Relaxed structures: K2MnV2O7

One point defect at a time was put into K2MnV2O7: K vacancy; V vacancy; V interstitial. The perfect cell has 24 atoms. Its lattice was held, and the atoms relaxed.

K2MnV2O7 (P-421m), spin-polarized, relaxed in PBEsol (VASP):
{"group": "P-42_1m", "cell": {"a": 8.536, "c": 5.516}, "sites": [["K", "4e", 0.1611, 0.6611, 0.5112], ["Mn", "2a", 0, 0, 0], ["O", "2c", 0, 0.5, 0.1585], ["O", "4e", 0.1443, 0.3557, 0.7509], ["O", "8f", 0.0886, 0.1808, 0.1711], ["V", "4e", 0.1409, 0.3591, 0.0515]]}

A neutral K vacancy in K2MnV2O7 (P-421m), 24-atom cell, spin-polarized, relaxed in PBEsol (VASP):
23
Lattice="0 0 5.516 8.5358 0 0 0 8.5358 0" pbc="T T T"
Mn 0.004 0.054 0.04
Mn 4.252 4.222 0.021
V 3.011 7.349 0.132
V 5.408 1.254 0.192
O 7.061 0.944 0.673
O 3.329 5.776 0.715
O 4.288 8.482 0.666
O 1.503 7.878 0.863
O 4.893 2.659 1.027
O 1.355 3.065 1.391
O 7.46 5.221 1.509
K 7.108 2.905 2.745
K 1.435 5.574 2.651
K 2.977 1.285 2.765
O 2.842 7.36 4.019
O 5.322 1.525 4.094
O 2.751 3.445 4.538
O 0.789 1.486 4.673
O 0.082 4.287 4.676
O 5.887 4.893 4.78
O 7.777 7.047 4.959
V 1.255 3.064 5.261
V 7.385 5.408 5.402

A neutral V vacancy in K2MnV2O7 (P-421m), 24-atom cell, spin-polarized, relaxed in PBEsol (VASP):
23
Lattice="0 0 5.516 8.5358 0 0 0 8.5358 0" pbc="T T T"
Mn 0.052 0.158 0.01
Mn 4.109 4.216 0.01
V 5.474 1.202 0.282
V 3.066 7.33 0.282
O 7.078 0.99 0.877
O 4.863 2.674 0.948
O 3.278 5.725 0.877
O 1.593 7.941 0.948
O 4.422 8.381 0.87
O 7.301 5.502 1.612
K 2.951 1.317 2.749
K 6.97 3.145 2.895
K 1.123 5.833 2.895
K 5.65 7.153 2.972
O 5.457 1.249 4.144
O 3.019 7.346 4.144
O 1.01 1.594 4.653
O 2.674 3.258 4.653
O 8.312 4.491 4.781
O 5.625 5.104 4.833
O 7.7 7.179 4.833
O 2.253 2.015 5.248
V 7.243 5.56 5.445
